Lu2ScNbO7 (Cmcm)

This crystal was built from La3NbO7 (Cmcm) by replacing 66.7% of the La by Lu in an ordered pattern, then replacing La by Sc.

Structure relaxed by r2SCAN in the program VASP. Also run on that structure: the hybrid HSE06 (VASP). Relaxed separately: PBEsol (VASP).

Computing times, on virtual CPUs of a shared Intel Xeon server
Method | k-points | One run
r2SCAN (VASP) | 4×4×3 | 4 min on 8 CPUs
PBEsol (VASP) | 4×4×3 | 2.7 min on 6 CPUs
mBJ (VASP) | 4×4×3 | 8.3 min on 4 CPUs
HSE06 (VASP) | 2×2×2 | 13 min on 16 CPUs
One run is the wall time to compute the 22-atom cell from scratch, at fixed geometry with those k-points, plus any analysis of its bands, orbitals and charges, which differs between methods.

A machine-learned potential finds that this structure, once disturbed, distorts and gains at least 48 meV per atom.

The crystal is orthorhombic (Cmcm). Its primitive cell in extended XYZ format, in Å:
22
Lattice="5.1708 -3.5995 0 5.1708 3.5995 0 0 0 7.2432" pbc="T T T"
O 5.171 -0.67 1.811
O 5.171 0.67 5.432
O 1.316 0.153 1.811
O 9.026 -0.153 5.432
O 1.316 -0.153 5.432
O 9.026 0.153 1.811
O 6.527 -1.392 3.912
O 3.814 1.392 3.331
O 3.814 1.392 0.29
O 6.527 -1.392 6.953
O 6.527 1.392 3.331
O 3.814 -1.392 3.912
O 3.814 -1.392 6.953
O 6.527 1.392 0.29
Nb 5.171 0 0
Nb 5.171 0 3.622
Sc 0 0 0
Sc 0 0 3.622
Lu 7.531 -1.528 1.811
Lu 2.81 1.528 5.432
Lu 7.531 1.528 5.432
Lu 2.81 -1.528 1.811

At 0 K, the machine-learned potential MACE-MPA-0 finds it unstable, with imaginary vibration at the zone centre (down to 214i cm⁻¹).

Property | Method and value
Band gap (eV) | r2SCAN gives 3.12, HSE06 gives 4.25, PBEsol gives 2.71
Formation energy (eV/atom) | r2SCAN gives −3.520, PBEsol gives −3.288
Volume per atom (Å³) | r2SCAN gives 12.26, PBEsol gives 12.04
Harmonic-mean hole mass (m_e) | r2SCAN gives 3.04, PBEsol gives 3.64

In r2SCAN the gap is indirect; the valence edge is mainly O p; the conduction edge is mainly Nb d.